Relaxed structures: TiSn2

Films of TiSn2 with (010) faces were cut to different thicknesses. Each has the bulk's composition, and bare surfaces. The in-plane lattice was held at the bulk's, and all atoms relaxed.

The (010) surface of TiSn2 (Fddd), 4.8 Å film, relaxed in r2SCAN:
12
Lattice="10.0559 0.0036 0 -1.6249 5.4772 0 0 0 16.9773" pbc="T T F"
Sn 5.028 0.002 6.914
Sn 7.578 2.095 7.27
Sn 0.853 3.386 7.27
Ti 2.399 0.847 7.362
Ti 6.032 4.634 7.362
Sn 4.215 2.74 8.362
Sn 0 0 8.615
Ti 1.816 1.894 9.616
Ti 6.615 3.587 9.616
Sn 6.693 0.649 9.708
Sn 1.738 4.832 9.708
Sn -0.812 2.739 10.064

The (010) surface of TiSn2 (Fddd), 4.8 Å film, relaxed in PBEsol:
12
Lattice="9.9211 0 0 -1.605 5.4102 0 0 0 16.9773" pbc="T T F"
Sn 4.961 0 6.889
Sn 7.522 2.085 7.289
Sn 0.795 3.325 7.289
Ti 2.347 0.829 7.364
Ti 5.969 4.581 7.364
Sn 4.158 2.705 8.312
Sn 0 0 8.665
Ti 1.811 1.876 9.613
Ti 6.505 3.535 9.613
Sn 6.558 0.62 9.689
Sn 1.758 4.79 9.689
Sn -0.803 2.705 10.088

The (010) surface of TiSn2 (Fddd), 7.3 Å film, relaxed in r2SCAN:
18
Lattice="10.0559 0.0036 0 -1.6249 5.4772 0 0 0 19.3946" pbc="T T F"
Sn 5.028 0.002 6.65
Sn 7.367 2.1 7.093
Sn 1.064 3.38 7.093
Ti 2.343 0.786 7.366
Ti 6.088 4.694 7.366
Sn 4.215 2.74 8.025
Sn 0 0 8.728
Sn 6.896 0.556 9.697
Ti 1.822 2.03 9.697
Ti 6.609 3.45 9.697
Sn 1.535 4.925 9.697
Sn -0.812 2.739 10.666
Sn 4.215 2.74 11.369
Ti 6.851 2.124 12.029
Ti 1.58 3.357 12.029
Sn 1.923 0.485 12.302
Sn 6.508 4.995 12.302
Sn 5.028 0.002 12.744

The (010) surface of TiSn2 (Fddd), 7.3 Å film, relaxed in PBEsol:
18
Lattice="9.9211 0 0 -1.605 5.4102 0 0 0 19.3946" pbc="T T F"
Sn 4.961 0 6.729
Sn 7.394 2.073 7.171
Sn 0.923 3.338 7.171
Ti 2.289 0.78 7.392
Ti 6.027 4.63 7.392
Sn 4.158 2.705 8.057
Sn 0 0 8.828
Sn 6.666 0.506 9.697
Ti 1.807 2.008 9.697
Ti 6.509 3.403 9.697
Sn 1.65 4.904 9.697
Sn -0.803 2.705 10.567
Sn 4.158 2.705 11.338
Ti 6.774 2.111 12.003
Ti 1.542 3.299 12.003
Sn 1.791 0.41 12.224
Sn 6.525 5 12.224
Sn 4.961 0 12.666

The (010) surface of TiSn2 (Fddd), 9.7 Å film, relaxed in r2SCAN:
24
Lattice="10.0559 0.0036 0 -1.6249 5.4772 0 0 0 21.8118" pbc="T T F"
Sn 5.028 0.002 6.759
Sn 7.498 2.096 7.163
Sn 0.933 3.385 7.163
Ti 2.341 0.803 7.331
Ti 6.09 4.678 7.331
Sn 4.215 2.74 8.143
Sn 0 0 8.753
Sn 6.745 0.542 9.62
Sn 1.686 4.939 9.62
Ti 1.825 2.012 9.698
Ti 6.606 3.468 9.698
Sn -0.812 2.739 10.438
Sn 4.215 2.74 11.373
Ti 6.853 2.014 12.113
Ti 1.578 3.467 12.113
Sn 1.717 0.54 12.191
Sn 6.714 4.941 12.191
Sn 5.028 0.002 13.059
Sn -0.812 2.739 13.669
Ti 7.369 0.805 14.481
Ti 1.062 4.676 14.481
Sn 2.47 2.094 14.649
Sn 5.961 3.387 14.649
Sn 0 0 15.053

The (010) surface of TiSn2 (Fddd), 9.7 Å film, relaxed in PBEsol:
24
Lattice="9.9211 0 0 -1.605 5.4102 0 0 0 21.8118" pbc="T T F"
Sn 4.961 0 6.794
Sn 7.477 2.081 7.241
Sn 0.839 3.329 7.241
Ti 2.294 0.787 7.365
Ti 6.022 4.623 7.365
Sn 4.158 2.705 8.148
Sn 0 0 8.805
Sn 6.587 0.499 9.652
Ti 1.818 1.993 9.71
Ti 6.498 3.418 9.71
Sn 1.729 4.911 9.652
Sn -0.803 2.705 10.419
Sn 4.158 2.705 11.392
Ti 6.778 1.993 12.102
Ti 1.538 3.418 12.102
Sn 1.626 0.499 12.159
Sn 6.69 4.911 12.159
Sn 4.961 0 13.006
Sn -0.803 2.705 13.663
Ti 7.254 0.787 14.446
Ti 1.062 4.623 14.446
Sn 2.516 2.081 14.571
Sn 5.8 3.329 14.571
Sn 0 0 15.018
